Relaxed structures: NbCr2

Superlattices of NbCr2 and VCr2 were built with (001) interfaces. Each has n planes of Nb and then n of V, and n was varied. Each stands free: its atoms and lattice relaxed, so the two kinds of layer share one in-plane lattice. The two pure crystals are given unstrained, in the same structure.

NbCr2 (Fd-3m), relaxed in LDA (GPAW):
{"group": "Fd-3m", "origin": 2, "cell": {"a": 6.808}, "sites": [["Cr", "16d", 0, 0, 0.5], ["Nb", "8a", 0.125, 0.125, 0.125]]}

NbCr2 (Fd-3m), relaxed in vdW-DF3-opt1 (Quantum ESPRESSO):
{"group": "Fd-3m", "origin": 2, "cell": {"a": 6.882}, "sites": [["Cr", "16d", 0, 0, 0.5], ["Nb", "8a", 0.125, 0.125, 0.125]]}

NbCr2 (Fd-3m), relaxed in revTPSS (VASP):
{"group": "Fd-3m", "origin": 2, "cell": {"a": 6.869}, "sites": [["Cr", "16d", 0, 0, 0.5], ["Nb", "8a", 0.125, 0.125, 0.125]]}

NbVCr4 (F-43m), 1 + 1 superlattice, relaxed in PBEsol (VASP):
{"group": "F-43m", "cell": {"a": 6.751}, "sites": [["Cr", "16e", 0.1248, 0.1248, 0.8752], ["Nb", "4b", 0, 0, 0.5], ["V", "4c", 0.25, 0.25, 0.25]]}

NbVCr4 (F-43m), 1 + 1 superlattice, relaxed in LDA (GPAW):
{"group": "F-43m", "cell": {"a": 6.694}, "sites": [["Cr", "16e", 0.1248, 0.1248, 0.8752], ["Nb", "4b", 0, 0, 0.5], ["V", "4c", 0.25, 0.25, 0.25]]}

NbVCr4 (F-43m), 1 + 1 superlattice, relaxed in vdW-DF3-opt1 (Quantum ESPRESSO):
{"group": "F-43m", "cell": {"a": 6.766}, "sites": [["Cr", "16e", 0.1248, 0.1248, 0.8752], ["Nb", "4b", 0, 0, 0.5], ["V", "4c", 0.25, 0.25, 0.25]]}

NbVCr4 (F-43m), 1 + 1 superlattice, relaxed in revTPSS (VASP):
{"group": "F-43m", "cell": {"a": 6.752}, "sites": [["Cr", "16e", 0.1248, 0.1248, 0.1248], ["Nb", "4b", 0, 0, 0.5], ["V", "4d", 0.25, 0.25, 0.75]]}

NbVCr4 (Pmma), 2 + 2 superlattice, relaxed in PBEsol (VASP):
{"group": "Pmma", "cell": {"a": 4.777, "b": 4.766, "c": 6.755}, "sites": [["Cr", "2a", 0, 0, 0], ["Cr", "2d", 0, 0.5, 0.5], ["Cr", "4k", 0.25, 0.2457, 0.2568], ["Nb", "2f", 0.25, 0.5, 0.8705], ["V", "2e", 0.25, 0, 0.6197]]}

VCr2 (Fd-3m), relaxed in LDA (GPAW):
{"group": "Fd-3m", "origin": 2, "cell": {"a": 6.57}, "sites": [["Cr", "16d", 0, 0, 0.5], ["V", "8a", 0.125, 0.125, 0.125]]}

VCr2 (Fd-3m), relaxed in vdW-DF3-opt1 (Quantum ESPRESSO):
{"group": "Fd-3m", "origin": 2, "cell": {"a": 6.64}, "sites": [["Cr", "16d", 0, 0, 0.5], ["V", "8a", 0.125, 0.125, 0.125]]}

VCr2 (Fd-3m), relaxed in revTPSS (VASP):
{"group": "Fd-3m", "origin": 2, "cell": {"a": 6.623}, "sites": [["Cr", "16d", 0, 0, 0.5], ["V", "8a", 0.125, 0.125, 0.125]]}
